Relaxed structures: Ti2Fe3As2

One point defect at a time was put into Ti2Fe3As2: Ti vacancy (11-fold site); Fe vacancy (site 2 of 3). The perfect cell has 28 atoms. Its lattice was held, and the atoms relaxed.

Ti2Fe3As2 (R3m), relaxed in PBEsol:
{"group": "R3m", "cell": {"a": 3.984, "c": 19.371}, "sites": [["As", "3a", 0, 0, 0.2499], ["As", "3a", 0, 0, 0.7416], ["Fe", "3a", 0, 0, 0.1233], ["Fe", "3a", 0, 0, 0.6167], ["Fe", "3a", 0, 0, 0.8714], ["Ti", "3a", 0, 0, 0.4887], ["Ti", "3a", 0, 0, 0.9999]]}

A neutral Ti vacancy (11-fold site) in Ti2Fe3As2 (R3m), 28-atom cell, spin-polarized, relaxed in PBEsol:
{"group": "R3m", "cell": {"a": 7.969, "c": 19.371}, "sites": [["As", "3a", 0, 0, 0.2485], ["As", "3a", 0, 0, 0.7423], ["As", "9b", 0.0062, 0.5031, 0.741], ["As", "9b", 0.1669, 0.3337, 0.584], ["Fe", "3a", 0, 0, 0.1244], ["Fe", "3a", 0, 0, 0.6171], ["Fe", "3a", 0, 0, 0.8759], ["Fe", "9b", 0.0022, 0.5011, 0.6159], ["Fe", "9b", 0.1672, 0.3343, 0.4568], ["Fe", "9b", 0.1677, 0.3353, 0.2043], ["Ti", "3a", 0, 0, 0.4873], ["Ti", "9b", 0, 0.5, 0.0002], ["Ti", "9b", 0.1667, 0.3334, 0.8213]]}

A neutral Fe vacancy (site 2 of 3) in Ti2Fe3As2 (R3m), 28-atom cell, relaxed in PBEsol:
{"group": "R3m", "cell": {"a": 7.969, "c": 19.371}, "sites": [["As", "3a", 0, 0, 0.2507], ["As", "3a", 0, 0, 0.7458], ["As", "9b", 0.0015, 0.5007, 0.2493], ["As", "9b", 0.1702, 0.3405, 0.0738], ["Fe", "3a", 0, 0, 0.1214], ["Fe", "3a", 0, 0, 0.8721], ["Fe", "9b", 0.0056, 0.5028, 0.1238], ["Fe", "9b", 0.0062, 0.5031, 0.8708], ["Fe", "9b", 0.1679, 0.3358, 0.9497], ["Ti", "3a", 0, 0, 0.0011], ["Ti", "3a", 0, 0, 0.5003], ["Ti", "9b", 0.1686, 0.3373, 0.8207], ["Ti", "9b", 0.1757, 0.3514, 0.3313]]}
